Relaxed structures: Hf2TiCN2

Films of Hf2TiCN2 with (11-20) faces were cut to different thicknesses. Each has the bulk's composition, and bare surfaces. The in-plane lattice was held at the bulk's, and all atoms relaxed.

The (11-20) surface of Hf2TiCN2 (P3m1), 4.7 Å film, relaxed in r2SCAN (VASP):
18
Lattice="7.6892 0 0 0 5.5 0 0 0 16.1545" pbc="T T F"
C 1.433 0.806 6.493
Hf 5.04 1.021 6.546
Hf 7.649 2.806 6.546
N 3.866 2.719 6.594
N 6.402 4.537 6.568
Ti 2.565 4.588 6.731
Hf 0.026 0.013 8.077
N 3.888 0.071 8.077
Ti 2.515 1.795 8.077
N 6.366 1.847 8.077
C 1.265 3.597 8.077
Hf 5.077 3.722 8.077
Ti 2.565 4.588 9.423
Hf 5.04 1.021 9.608
N 3.866 2.719 9.561
Hf 7.649 2.806 9.608
N 6.402 4.537 9.586
C 1.433 0.806 9.662

The (11-20) surface of Hf2TiCN2 (P3m1), 4.7 Å film, relaxed in PBEsol (VASP):
18
Lattice="7.6381 0 0 0 5.4646 0 0 0 16.1545" pbc="T T F"
C 1.421 0.813 6.484
Hf 5.003 0.983 6.575
N 3.811 2.722 6.586
Hf 7.617 2.792 6.564
N 6.348 4.538 6.554
Ti 2.568 4.53 6.734
Hf 0.027 0.022 8.077
N 3.829 0.052 8.077
Ti 2.507 1.781 8.077
N 6.331 1.836 8.077
C 1.28 3.588 8.077
Hf 5.052 3.682 8.077
Ti 2.568 4.53 9.42
Hf 5.003 0.983 9.579
N 3.811 2.722 9.569
Hf 7.617 2.792 9.59
N 6.348 4.538 9.601
C 1.421 0.813 9.67

The (11-20) surface of Hf2TiCN2 (P3m1), 6.3 Å film, relaxed in r2SCAN (VASP):
24
Lattice="7.6892 0 0 0 5.5 0 0 0 17.7317" pbc="T T F"
C 1.39 0.87 6.525
Hf 5.1 0.951 6.524
N 3.846 2.748 6.634
Hf 7.654 2.751 6.561
N 6.346 4.584 6.572
Ti 2.596 4.599 6.779
Ti 2.535 1.822 7.896
N 3.855 0.022 8.019
N 6.38 1.845 8.011
C 1.309 3.632 7.991
Hf 5.09 3.688 8.02
Hf 0.034 5.488 7.988
C 1.309 0.882 9.741
Hf 5.09 0.938 9.711
Hf 0.034 2.738 9.744
N 3.855 2.772 9.713
N 6.38 4.595 9.721
Ti 2.535 4.572 9.836
Ti 2.596 1.849 10.953
N 3.846 5.498 11.098
Hf 7.654 0.001 11.171
N 6.346 1.834 11.16
C 1.39 3.62 11.206
Hf 5.1 3.701 11.208

The (11-20) surface of Hf2TiCN2 (P3m1), 6.3 Å film, relaxed in PBEsol (VASP):
24
Lattice="7.6381 0 0 0 5.4646 0 0 0 17.7317" pbc="T T F"
C 1.387 0.869 6.529
Hf 5.035 0.932 6.577
N 3.803 2.741 6.624
Hf 7.632 2.75 6.587
N 6.304 4.559 6.55
Ti 2.584 4.549 6.796
Ti 2.528 1.805 7.946
N 3.805 0.014 8.044
N 6.349 1.836 8.005
C 1.312 3.613 8.025
Hf 5.063 3.658 8.032
Hf 0.025 5.461 7.997
C 1.312 0.881 9.707
Hf 5.063 0.925 9.7
Hf 0.025 2.729 9.735
N 3.805 2.746 9.688
N 6.349 4.568 9.727
Ti 2.528 4.537 9.786
Ti 2.584 1.817 10.936
N 3.803 0.009 11.108
Hf 7.632 0.017 11.145
N 6.304 1.827 11.181
C 1.387 3.602 11.202
Hf 5.035 3.664 11.155

The (11-20) surface of Hf2TiCN2 (P3m1), 7.9 Å film, relaxed in r2SCAN (VASP):
30
Lattice="7.6892 0 0 0 5.5 0 0 0 19.3089" pbc="T T F"
C 1.4 0.872 6.513
Hf 5.058 0.96 6.511
Hf 7.665 2.756 6.546
N 3.864 2.712 6.632
N 6.372 4.555 6.591
Ti 2.588 4.633 6.747
Ti 2.516 1.82 7.972
N 6.369 1.835 8.014
C 1.317 3.64 8.007
Hf 5.079 3.683 7.998
Hf 0.046 5.496 7.999
N 3.849 0.024 8.059
C 1.346 0.906 9.654
Hf 5.07 0.94 9.654
Hf 0.065 2.732 9.654
N 3.862 2.753 9.654
Ti 2.535 4.596 9.654
N 6.372 4.604 9.654
N 3.849 0.024 11.25
Ti 2.516 1.82 11.337
N 6.369 1.835 11.295
C 1.317 3.64 11.302
Hf 5.079 3.683 11.311
Hf 0.046 5.496 11.31
Ti 2.588 4.633 12.562
N 3.864 2.712 12.677
N 6.372 4.555 12.718
C 1.4 0.872 12.795
Hf 5.058 0.96 12.798
Hf 7.665 2.756 12.763

The (11-20) surface of Hf2TiCN2 (P3m1), 7.9 Å film, relaxed in PBEsol (VASP):
30
Lattice="7.6381 0 0 0 5.4646 0 0 0 19.3089" pbc="T T F"
C 1.394 0.873 6.52
Hf 5.015 0.941 6.571
Hf 0.003 2.746 6.573
N 3.812 2.72 6.635
N 6.318 4.548 6.577
Ti 2.579 4.564 6.775
Hf 0.044 0 8.011
Ti 2.507 1.799 8.004
N 6.334 1.824 8.011
C 1.318 3.616 8.036
Hf 5.053 3.658 8.018
N 3.805 0.02 8.07
C 1.342 0.898 9.654
Hf 5.043 0.934 9.654
Hf 0.047 2.717 9.654
N 3.808 2.74 9.654
Ti 2.533 4.557 9.654
N 6.342 4.575 9.654
N 3.805 0.02 11.239
Hf 0.044 0 11.298
Ti 2.507 1.799 11.304
N 6.334 1.824 11.298
C 1.318 3.616 11.273
Hf 5.053 3.658 11.291
Ti 2.579 4.564 12.533
Hf 5.015 0.941 12.738
Hf 0.003 2.746 12.735
N 3.812 2.72 12.674
N 6.318 4.548 12.731
C 1.394 0.873 12.789

The (11-20) surface of Hf2TiCN2 (P3m1), 9.5 Å film, relaxed in r2SCAN (VASP):
36
Lattice="7.6892 0 0 0 5.5 0 0 0 20.8862" pbc="T T F"
C 1.388 0.884 6.496
Hf 5.057 0.946 6.482
Hf 7.663 2.751 6.531
N 3.858 2.719 6.624
N 6.363 4.563 6.586
Ti 2.601 4.626 6.715
Ti 2.512 1.816 7.956
N 6.37 1.835 8.027
C 1.322 3.643 8.003
Hf 5.078 3.677 7.985
Hf 0.054 5.498 7.978
N 3.848 0.018 8.065
C 1.351 0.909 9.643
Hf 5.062 0.929 9.627
Ti 2.53 4.588 9.642
Hf 0.079 2.744 9.651
N 3.861 2.757 9.668
N 6.362 4.598 9.662
N 3.861 0.007 11.218
Ti 2.53 1.838 11.244
N 6.362 1.848 11.224
C 1.351 3.659 11.243
Hf 0.079 5.494 11.235
Hf 5.062 3.679 11.259
N 3.848 2.768 12.821
C 1.322 0.893 12.883
Hf 5.078 0.927 12.901
Hf 0.054 2.748 12.908
Ti 2.512 4.565 12.93
N 6.37 4.585 12.859
Ti 2.601 1.876 14.171
N 6.363 1.813 14.301
N 3.858 5.469 14.262
Hf 7.663 0.001 14.356
C 1.388 3.634 14.39
Hf 5.057 3.696 14.404

The (11-20) surface of Hf2TiCN2 (P3m1), 9.5 Å film, relaxed in PBEsol (VASP):
36
Lattice="7.6381 0 0 0 5.4646 0 0 0 20.8862" pbc="T T F"
C 1.386 0.88 6.509
Hf 5.015 0.933 6.547
N 3.813 2.721 6.626
Hf 7.635 2.745 6.56
N 6.314 4.547 6.577
Ti 2.587 4.565 6.746
Hf 0.051 0.002 8.001
Ti 2.504 1.798 7.997
N 6.336 1.826 8.029
C 1.323 3.62 8.032
Hf 5.05 3.653 8.013
N 3.801 0.014 8.076
C 1.35 0.902 9.648
Hf 5.031 0.923 9.634
Hf 0.065 2.727 9.656
N 3.811 2.739 9.669
Ti 2.525 4.555 9.652
N 6.328 4.567 9.66
N 3.811 0.007 11.217
Ti 2.525 1.823 11.234
N 6.328 1.834 11.226
C 1.35 3.634 11.238
Hf 0.065 5.46 11.231
Hf 5.031 3.655 11.252
N 3.801 2.746 12.81
C 1.323 0.888 12.854
Hf 5.05 0.921 12.873
Hf 0.051 2.734 12.886
Ti 2.504 4.53 12.889
N 6.336 4.558 12.858
Ti 2.587 1.833 14.14
Hf 7.635 0.012 14.326
N 6.314 1.815 14.309
Hf 5.015 3.665 14.339
N 3.813 5.453 14.26
C 1.386 3.613 14.377
